Relaxed structures: Fe7Ni

A uniaxial stress strained Fe7Ni along [0001]. Positive strain is tensile. The atoms and the rest of the lattice relaxed, so that the only stress is the imposed one.

Fe7Ni (P-6m2), -1% uniaxial strain along [0001], spin-polarized, relaxed in PBEsol (VASP):
{"group": "P-6m2", "cell": {"a": 2.436, "c": 15.375}, "sites": [["Fe", "1a", 0, 0, 0], ["Fe", "2g", 0, 0, 0.2478], ["Fe", "2h", "1/3", "2/3", 0.1242], ["Fe", "2h", "1/3", "2/3", 0.3704], ["Ni", "1b", 0, 0, 0.5]]}

Fe7Ni (P-6m2), -2% uniaxial strain along [0001], spin-polarized, relaxed in PBEsol (VASP):
{"group": "P-6m2", "cell": {"a": 2.44, "c": 15.22}, "sites": [["Fe", "1a", 0, 0, 0], ["Fe", "2g", 0, 0, 0.2482], ["Fe", "2h", "1/3", "2/3", 0.1244], ["Fe", "2h", "1/3", "2/3", 0.3707], ["Ni", "1b", 0, 0, 0.5]]}

Fe7Ni (P-6m2), -3% uniaxial strain along [0001], spin-polarized, relaxed in PBEsol (VASP):
{"group": "P-6m2", "cell": {"a": 2.446, "c": 15.065}, "sites": [["Fe", "1a", 0, 0, 0], ["Fe", "2g", 0, 0, 0.2486], ["Fe", "2h", "1/3", "2/3", 0.1245], ["Fe", "2h", "1/3", "2/3", 0.371], ["Ni", "1b", 0, 0, 0.5]]}

Fe7Ni (P-6m2), -3% uniaxial strain along [0001], other dimensions held, spin-polarized, relaxed in PBEsol (VASP):
{"group": "P-6m2", "cell": {"a": 2.432, "c": 15.065}, "sites": [["Fe", "1a", 0, 0, 0], ["Fe", "2g", 0, 0, 0.2487], ["Fe", "2h", "1/3", "2/3", 0.1246], ["Fe", "2h", "1/3", "2/3", 0.371], ["Ni", "1b", 0, 0, 0.5]]}
